Crystal record: PbLaScO4 (I4mm)

This crystal was built from BaLaScO4 (I4mm; itself made from SrLaAlO4 by substitution) by replacing Ba by Pb.

Method
We optimised the atoms and lattice with plane-wave PBEsol in Quantum ESPRESSO, keeping the symmetry. We then ran G0W0@PBE (VASP) and the hybrid HSE06 (VASP) on the result. For comparison we relaxed it with the machine-learned potential SevenNet-0+D3(BJ).

Computing times, on virtual CPUs of a shared server
Method | k-points | One run
PBEsol (Quantum ESPRESSO) | 7×7×7 | 3 min on 4 CPUs
HSE06 (VASP) | 4×4×4 | not given
G0W0@PBE (VASP) | 3×3×3 | not given
SevenNet-0+D3(BJ) | n/a | under 1 s on 1 CPU
One run is the wall time to compute the 7-atom cell from scratch, at fixed geometry with those k-points, plus any analysis of its bands, orbitals and charges, which differs between methods.

A machine-learned potential finds that this structure, once disturbed, distorts and gains at least 13 meV per atom. The G0W0@PBE k-mesh misses a band edge, which was reached by a step of 0.76 eV along the PBEsol bands. Spin-orbit coupling is left out of the properties listed below, though the crystal holds Pb. In PBEsol, the conduction edge lies off the points of symmetry and was only roughly located, which at times puts the electron mass 10% or more off. In PBEsol, the valence edge lies off the points of symmetry and was only roughly located, which at times puts the hole mass 10% or more off.

Structure
The crystal is tetragonal, I4mm (No. 107), with a = 3.912 Å, c = 13.251 Å. Its sites are O 2a (0, 0, 0.1733), 2a (0, 0, 0.8264), 4b (0, 1/2, 0.0227); Sc 2a (0, 0, 0.9842); Pb 2a (0, 0, 0.3367); La 2a (0, 0, 0.6339). Sc has 6 O at 2.02 to 2.51 Å.

Stability
At 0 K, SevenNet-0+D3(BJ) finds it unstable, with imaginary vibration at the zone centre (down to 66i cm⁻¹).

Properties
Property | Method and value
Band gap (eV) | PBEsol gives 2.05, G0W0@PBE gives 2.97, HSE06 gives 2.96
Formation energy (eV/atom) | PBEsol gives −2.807, SevenNet-0+D3(BJ) gives −2.870
Volume per atom (Å³) | PBEsol gives 14.49, SevenNet-0+D3(BJ) gives 14.83
Harmonic-mean electron mass (m_e) | PBEsol gives 0.487
Harmonic-mean hole mass (m_e) | PBEsol gives 0.84

In PBEsol the gap is nearly direct; the valence edge is mainly O p and Pb s; the conduction edge is mainly Pb p and O p.